Relaxed structures: Li2CdSnBr6

Biaxial strain was applied to Li2CdSnBr6 in the (10-10) plane. Positive strain is tensile. The atoms and the rest of the lattice relaxed, so that the only stress is the imposed one.

Li2CdSnBr6 (R3), relaxed in HSE06 (our DFT code):
{"group": "R3", "cell": {"a": 7.068, "c": 19.356}, "sites": [["Br", "9b", 0.0163, 0.3402, 0.5705], ["Br", "9b", 0.0473, 0.699, 0.0664], ["Cd", "3a", 0, 0, 0.3036], ["Li", "3a", 0, 0, 0.496], ["Li", "3a", 0, 0, 0.9988], ["Sn", "3a", 0, 0, 0.8031]]}

Li2CdSnBr6 (R3), relaxed in rev-vdW-DF2 (CP2K):
{"group": "R3", "cell": {"a": 7.081, "c": 19.164}, "sites": [["Br", "9b", 0.0214, 0.3361, 0.5725], ["Br", "9b", 0.0561, 0.7119, 0.0683], ["Cd", "3a", 0, 0, 0.3009], ["Li", "3a", 0, 0, 0.4974], ["Li", "3a", 0, 0, 0.9946], ["Sn", "3a", 0, 0, 0.7971]]}

Li2CdSnBr6 (R3), -1.5% biaxial strain in the (10-10) plane, relaxed in HSE06 (our DFT code):
10
Lattice="-3.4804 6.351 2.0585 3.4825 6.351 2.0621 -0.0021 6.3615 -4.1533" pbc="T T T"
Li 3.46 12.686 -2.072
Br -0.864 7.63 -1.986
Br 1.232 10.909 -2.02
Br -2.304 10.871 -0.138
Cd 0.019 5.773 -0.022
Li -0.003 9.454 0.007
Sn -0.01 15.289 -0.046
Br 2.12 7.631 0.198
Br -1.235 7.631 1.743
Br 1.065 10.858 2.097

Li2CdSnBr6 (R3), -1.5% biaxial strain in the (10-10) plane, relaxed in PBEsol (our DFT code):
10
Lattice="-3.427 6.2643 2.0268 3.4293 6.2643 2.0306 -0.0022 6.276 -4.0938" pbc="T T T"
Br -0.827 7.545 -1.975
Br 1.201 10.777 -1.971
Br -2.256 10.741 -0.146
Cd 0.017 5.707 -0.023
Li 0.001 9.303 -0.003
Sn -0.015 15.069 -0.047
Li -0.009 18.696 -0.018
Br 2.099 7.545 0.223
Br -1.239 7.545 1.705
Br 1.028 10.731 2.055

Li2CdSnBr6 (R3), -1.5% biaxial strain in the (10-10) plane, relaxed in r2SCAN (our DFT code):
10
Lattice="-3.4683 6.3438 2.0522 3.4704 6.3438 2.0558 -0.0021 6.354 -4.1397" pbc="T T T"
Li 3.453 12.634 -2.064
Br -0.857 7.626 -1.991
Br 1.215 10.897 -2.007
Br -2.292 10.863 -0.133
Cd 0.018 5.781 -0.021
Li 0.001 9.453 0.004
Sn -0.012 15.261 -0.046
Br 2.124 7.626 0.209
Br -1.241 7.628 1.739
Br 1.06 10.85 2.083

Li2CdSnBr6 (R3), -1.5% biaxial strain in the (10-10) plane, relaxed in rev-vdW-DF2 (CP2K):
10
Lattice="-3.4865 6.2891 2.0647 3.4883 6.2891 2.0678 -0.0018 6.2977 -4.16" pbc="T T T"
Br -0.791 7.59 -2.011
Br 1.232 10.832 -1.962
Br -2.267 10.802 -0.168
Cd 0.022 5.661 -0.021
Li 0.005 9.389 0.004
Sn -0.018 15.023 -0.045
Li -0.01 18.78 -0.005
Br 2.108 7.59 0.279
Br -1.293 7.591 1.693
Br 1.012 10.792 2.084

Li2CdSnBr6 (R3), -0.75% biaxial strain in the (10-10) plane, relaxed in HSE06 (our DFT code):
10
Lattice="-3.5074 6.4011 2.0488 3.5085 6.4011 2.0507 -0.0011 6.4065 -4.1163" pbc="T T T"
Li 3.497 12.781 -2.057
Br -0.88 7.683 -1.968
Br 1.247 10.976 -2.001
Br -2.325 10.957 -0.119
Cd 0.009 5.825 -0.011
Li -0.002 9.528 0.004
Sn -0.004 15.416 -0.023
Br 2.128 7.684 0.198
Br -1.238 7.684 1.746
Br 1.076 10.95 2.089

Li2CdSnBr6 (R3), -0.75% biaxial strain in the (10-10) plane, relaxed in PBEsol (our DFT code):
10
Lattice="-3.4537 6.314 2.0177 3.4548 6.314 2.0195 -0.001 6.3198 -4.0554" pbc="T T T"
Br -0.845 7.597 -1.957
Br 1.22 10.844 -1.951
Br -2.274 10.827 -0.125
Cd 0.008 5.758 -0.011
Li 0 9.372 -0.001
Sn -0.007 15.195 -0.023
Li -0.005 18.836 -0.01
Br 2.104 7.598 0.223
Br -1.243 7.598 1.71
Br 1.042 10.822 2.045

Li2CdSnBr6 (R3), -0.75% biaxial strain in the (10-10) plane, relaxed in r2SCAN (our DFT code):
10
Lattice="-3.4952 6.3938 2.0422 3.4963 6.3938 2.044 -0.0011 6.399 -4.1026" pbc="T T T"
Br -0.874 7.679 -1.973
Br 1.231 10.965 -1.989
Br -2.311 10.948 -0.113
Cd 0.009 5.834 -0.01
Li 0 9.526 0.002
Sn -0.005 15.388 -0.023
Li -0.008 19.12 -0.007
Br 2.131 7.68 0.208
Br -1.245 7.681 1.743
Br 1.072 10.942 2.073

Li2CdSnBr6 (R3), -0.75% biaxial strain in the (10-10) plane, relaxed in rev-vdW-DF2 (CP2K):
10
Lattice="-3.5135 6.3386 2.0545 3.5143 6.3386 2.0558 -0.0008 6.3426 -4.1231" pbc="T T T"
Br -0.806 7.643 -1.994
Br 1.249 10.901 -1.945
Br -2.285 10.886 -0.149
Cd 0.011 5.714 -0.011
Li 0.002 9.46 0.003
Sn -0.009 15.15 -0.022
Li -0.005 18.919 -0.002
Br 2.116 7.643 0.279
Br -1.298 7.643 1.697
Br 1.025 10.882 2.072

Li2CdSnBr6 (R3), +0.75% biaxial strain in the (10-10) plane, relaxed in HSE06 (our DFT code):
10
Lattice="-3.5618 6.5016 2.0337 3.5602 6.5016 2.031 0.0015 6.4958 -4.046" pbc="T T T"
Br 1.272 11.107 -1.964
Br -0.913 7.791 -1.929
Br -2.371 11.128 -0.08
Cd -0.01 5.927 0.011
Li 0.004 9.672 -0.004
Sn 0.003 15.67 0.025
Br 2.145 7.788 0.198
Br -1.241 7.789 1.757
Li -3.549 6.484 2.027
Br 1.097 11.133 2.078

Li2CdSnBr6 (R3), +0.75% biaxial strain in the (10-10) plane, relaxed in PBEsol (our DFT code):
10
Lattice="-3.507 6.4134 2.002 3.5059 6.4134 2.0001 0.0011 6.4075 -3.9831" pbc="T T T"
Br -0.88 7.705 -1.919
Br 1.255 10.98 -1.914
Br -2.313 10.997 -0.085
Cd -0.008 5.86 0.011
Li 0.002 9.509 0.001
Sn 0.006 15.446 0.024
Li 0.005 19.12 0.011
Br 2.115 7.703 0.221
Br -1.25 7.704 1.722
Br 1.069 11.002 2.033

Li2CdSnBr6 (R3), +0.75% biaxial strain in the (10-10) plane, relaxed in r2SCAN (our DFT code):
10
Lattice="-3.5492 6.494 2.0258 3.548 6.494 2.0237 0.0012 6.4887 -4.0326" pbc="T T T"
Br 1.262 11.101 -1.955
Br -0.908 7.786 -1.936
Br -2.353 11.118 -0.074
Cd -0.009 5.936 0.01
Li 0.001 9.673 -0.002
Sn 0.004 15.641 0.023
Li 0.009 19.412 0.008
Br 2.146 7.785 0.204
Br -1.25 7.785 1.756
Br 1.097 11.123 2.059

Li2CdSnBr6 (R3), +0.75% biaxial strain in the (10-10) plane, relaxed in rev-vdW-DF2 (CP2K):
10
Lattice="-3.5674 6.437 2.0346 3.5666 6.437 2.0332 0.0008 6.4331 -4.0547" pbc="T T T"
Br -0.837 7.749 -1.961
Br 1.282 11.042 -1.915
Br -2.322 11.056 -0.114
Cd -0.01 5.816 0.01
Li -0.001 9.602 -0.003
Sn 0.007 15.401 0.021
Li 0.005 19.202 0.003
Br 2.131 7.749 0.275
Br -1.306 7.749 1.704
Br 1.051 11.06 2.051

Li2CdSnBr6 (R3), +1.5% biaxial strain in the (10-10) plane, relaxed in HSE06 (our DFT code):
10
Lattice="-3.5894 6.5522 2.0291 3.5857 6.5522 2.0225 0.0037 6.5399 -4.0119" pbc="T T T"
Br -0.929 7.845 -1.908
Br 1.284 11.171 -1.946
Br -2.397 11.214 -0.059
Cd -0.02 5.976 0.021
Li 0.012 9.74 -0.007
Sn 0.004 15.799 0.052
Br 2.154 7.839 0.199
Br -1.241 7.842 1.764
Li -3.563 6.543 2.017
Br 1.107 11.224 2.076

Li2CdSnBr6 (R3), +1.5% biaxial strain in the (10-10) plane, relaxed in PBEsol (our DFT code):
10
Lattice="-3.5337 6.4632 1.9958 3.5314 6.4632 1.9917 0.0023 6.451 -3.9484" pbc="T T T"
Br -0.898 7.759 -1.899
Br 1.273 11.049 -1.896
Br -2.335 11.083 -0.065
Cd -0.017 5.91 0.023
Li 0.005 9.576 0.002
Sn 0.01 15.571 0.049
Li 0.01 19.263 0.025
Br 2.121 7.755 0.219
Br -1.252 7.757 1.729
Br 1.082 11.091 2.029

Li2CdSnBr6 (R3), +1.5% biaxial strain in the (10-10) plane, relaxed in r2SCAN (our DFT code):
10
Lattice="-3.5764 6.5441 2.0193 3.5737 6.5441 2.0147 0.0026 6.5333 -3.9994" pbc="T T T"
Br -0.925 7.84 -1.917
Br 1.276 11.169 -1.939
Br -2.376 11.204 -0.055
Cd -0.017 5.986 0.02
Li 0.004 9.744 -0.005
Sn 0.007 15.768 0.047
Li 0.019 19.561 0.019
Br 2.154 7.837 0.202
Br -1.251 7.837 1.763
Br 1.109 11.214 2.055

Li2CdSnBr6 (R3), +1.5% biaxial strain in the (10-10) plane, relaxed in rev-vdW-DF2 (CP2K):
10
Lattice="-3.5942 6.4864 2.0259 3.593 6.4864 2.0238 0.0012 6.4781 -4.0227" pbc="T T T"
Br -0.854 7.802 -1.944
Br 1.298 11.112 -1.901
Br -2.343 11.14 -0.097
Cd -0.018 5.867 0.019
Li -0.002 9.674 -0.004
Sn 0.013 15.527 0.042
Li 0.009 19.345 0.008
Br 2.139 7.802 0.272
Br -1.308 7.8 1.71
Br 1.066 11.149 2.043

Li2CdSnBr6 (R3), +1.5% biaxial strain in the (10-10) plane, other dimensions held, relaxed in HSE06 (our DFT code):
10
Lattice="-3.5875 6.5481 2.0406 3.5875 6.5481 2.0406 0 6.5481 -4.0813" pbc="T T T"
Br 1.282 11.179 -2.007
Br -0.937 7.838 -1.935
Br -2.408 11.199 -0.084
Cd -0.01 5.973 0.006
Li 0.009 9.748 -0.018
Sn 0.002 15.805 0.011
Br 2.157 7.834 0.172
Br -1.229 7.832 1.768
Li -3.574 6.579 2.031
Br 1.12 11.202 2.097

Li2CdSnBr6 (R3), +1.5% biaxial strain in the (10-10) plane, other dimensions held, relaxed in PBEsol (our DFT code):
10
Lattice="-3.5326 6.4591 2.0094 3.5326 6.4591 2.0094 0 6.4591 -4.0188" pbc="T T T"
Br 1.269 11.058 -1.959
Br -0.905 7.755 -1.924
Br -2.351 11.075 -0.092
Cd -0.008 5.908 0.007
Li 0.004 9.583 -0.011
Sn 0.005 15.573 0.009
Li 0.004 19.285 -0.009
Br 2.127 7.752 0.192
Br -1.237 7.751 1.733
Br 1.092 11.074 2.053

Li2CdSnBr6 (R3), +1.5% biaxial strain in the (10-10) plane, other dimensions held, relaxed in r2SCAN (our DFT code):
10
Lattice="-3.575 6.5405 2.0335 3.575 6.5405 2.0335 0 6.5405 -4.0671" pbc="T T T"
Br 1.272 11.176 -1.997
Br -0.932 7.835 -1.942
Br -2.388 11.192 -0.077
Cd -0.009 5.983 0.006
Li 0.003 9.755 -0.014
Sn 0.004 15.772 0.011
Br 2.159 7.832 0.177
Br -1.238 7.829 1.769
Br 1.12 11.194 2.078
Li 0.009 13.052 4.056

Li2CdSnBr6 (R3), +1.5% biaxial strain in the (10-10) plane, other dimensions held, relaxed in rev-vdW-DF2 (CP2K):
10
Lattice="-3.5936 6.4836 2.0441 3.5936 6.4836 2.0441 0 6.4836 -4.0882" pbc="T T T"
Br -0.863 7.797 -1.966
Br 1.292 11.118 -1.955
Br -2.358 11.132 -0.116
Cd -0.009 5.864 0.007
Li -0.001 9.69 -0.01
Sn 0.007 15.527 0.011
Li 0.005 19.368 -0.012
Br 2.145 7.796 0.25
Br -1.294 7.795 1.719
Br 1.076 11.133 2.071
